Relaxed structures: HfVS4

One point defect at a time was put into HfVS4: Hf-on-V antisite; V-on-Hf antisite. The perfect cell has 36 atoms. Its lattice was held, and the atoms relaxed.

HfVS4 (P-3m1), spin-polarized, relaxed in rVV10:
{"group": "P-3m1", "cell": {"a": 3.515, "c": 22.828}, "sites": [["Hf", "2c", 0, 0, 0.1304], ["S", "2d", "1/3", "2/3", 0.1971], ["S", "2d", "1/3", "2/3", 0.4399], ["S", "2d", "1/3", "2/3", 0.678], ["S", "2d", "1/3", "2/3", 0.9363], ["V", "2c", 0, 0, 0.3808]]}

A neutral Hf-on-V antisite in HfVS4 (P-3m1), 36-atom cell, spin-polarized, relaxed in rVV10 (doubtful: the cells may differ in a second way, such as a distortion that only some of them made, so their differences needn't come from the stated change):
{"group": "P31m", "cell": {"a": 6.088, "c": 22.828}, "sites": [["Hf", "1a", 0, 0, 0.1283], ["Hf", "1a", 0, 0, 0.3808], ["Hf", "1a", 0, 0, 0.8699], ["Hf", "2b", "1/3", "2/3", 0.1284], ["Hf", "2b", "1/3", "2/3", 0.8698], ["S", "3c", 0, 0.3332, 0.1949], ["S", "3c", 0, 0.3333, 0.68], ["S", "3c", 0, 0.3334, 0.9364], ["S", "3c", 0, 0.3499, 0.442], ["S", "3c", 0, 0.6515, 0.3191], ["S", "3c", 0, 0.6666, 0.0618], ["S", "3c", 0, 0.6667, 0.8032], ["S", "3c", 0, 0.668, 0.5625], ["V", "1a", 0, 0, 0.6131], ["V", "2b", "1/3", "2/3", 0.3803], ["V", "2b", "1/3", "2/3", 0.6257]]}

A neutral V-on-Hf antisite in HfVS4 (P-3m1), 36-atom cell, spin-polarized, relaxed in rVV10:
{"group": "P31m", "cell": {"a": 6.088, "c": 22.828}, "sites": [["Hf", "1a", 0, 0, 0.1289], ["Hf", "2b", "1/3", "2/3", 0.129], ["Hf", "2b", "1/3", "2/3", 0.8699], ["S", "3c", 0, 0.3169, 0.9328], ["S", "3c", 0, 0.3332, 0.1958], ["S", "3c", 0, 0.3333, 0.4405], ["S", "3c", 0, 0.3334, 0.6801], ["S", "3c", 0, 0.6665, 0.0623], ["S", "3c", 0, 0.6667, 0.3224], ["S", "3c", 0, 0.6667, 0.5621], ["S", "3c", 0, 0.6803, 0.8042], ["V", "1a", 0, 0, 0.3811], ["V", "1a", 0, 0, 0.6214], ["V", "1a", 0, 0, 0.8656], ["V", "2b", "1/3", "2/3", 0.3813], ["V", "2b", "1/3", "2/3", 0.621]]}
